Co3AlS4 (I-42m)

Co3AlS4 was modelled from Cu3AlS4 (I-42m) by replacing Cu by Co.

Method
VASP relaxed the cell in r2SCAN, with PBE PAW potentials (Al, S, Co), a 500 eV cutoff, Gaussian smearing of 0.1 eV. A copy was also relaxed with PBEsol (VASP) and the machine-learned potential MACE-MPA-0.

Computing times, on virtual CPUs of a shared Intel Xeon server
Method | k-points | One run
r2SCAN (VASP) | 10×10×10 | not given
PBEsol (VASP) | 10×10×10 | not given
MACE-MPA-0 | n/a | under 1 s on 1 CPU
PBEsol+DMFT (w2dynamics) | 8×8×8 | 13 min on 8 CPUs
One run is the wall time to compute the 8-atom cell from scratch, at fixed geometry with those k-points, plus any analysis of its bands, orbitals and charges, which differs between methods. DMFT's k-points and times are for primitive cells, which can have fewer atoms, and one run covers its bands and all the iterations of its loop.

A machine-learned potential finds that this structure, once disturbed, distorts and gains at least 14 meV per atom. r2SCAN tends to overstate a metal's moments. The formation energy's elemental references include the S8 molecule. Bulk Co3AlS4 was computed with parallel spins. At its relaxed geometry under PBEsol, the lower of two antiparallel starts ends within 15 meV per magnetic atom, so the true order is left open. That test may not hold for r2SCAN, which finds much larger moments.

Properties
Formation energy (eV/atom): r2SCAN gives −0.706, PBEsol gives −0.498, MACE-MPA-0 gives −0.447
Spin moment per atom (μB): r2SCAN gives 1.00, PBEsol gives 0.15
Volume per atom (Å³): r2SCAN gives 18.30, PBEsol gives 15.74, MACE-MPA-0 gives 16.55
Bulk modulus (GPa): MACE-MPA-0 gives 68

It has no band gap in r2SCAN, and the states at the Fermi level are mainly Co d. The hybrid HSE06 in the program VASP has no result, as it failed a test of convergence. Dynamical mean-field theory (PBEsol+DMFT in w2dynamics; U = 7.3 eV and J = 0.88 eV on Co d; a static U of 3 eV on S p) describes the paramagnet at 600 K. Such results depend on U and J, and some true Mott insulators stay metals. The paramagnet is a bad metal, in which d electrons of Co scatter too strongly to form quasiparticles, so it has no mass enhancement. It has unscreened d moments of up to 2.0 μB.

Stability
At 0 K, MACE-MPA-0 finds no imaginary vibration in a supercell of 64 atoms.

Structure
The crystal is tetragonal (I-42m). Its primitive cell in POSCAR format:
Co3AlS4
1.0
-2.6348 2.6348 5.2714
2.6348 -2.6348 5.2714
2.6348 2.6348 -5.2714
Al S Co
1 4 3
Direct
0.5 0.5 0
0.1285 0.6227 0
0.3773 0.3773 0.5058
0.6227 0.1285 0
0.8715 0.8715 0.4942
0 0 0
0.25 0.75 0.5
0.75 0.25 0.5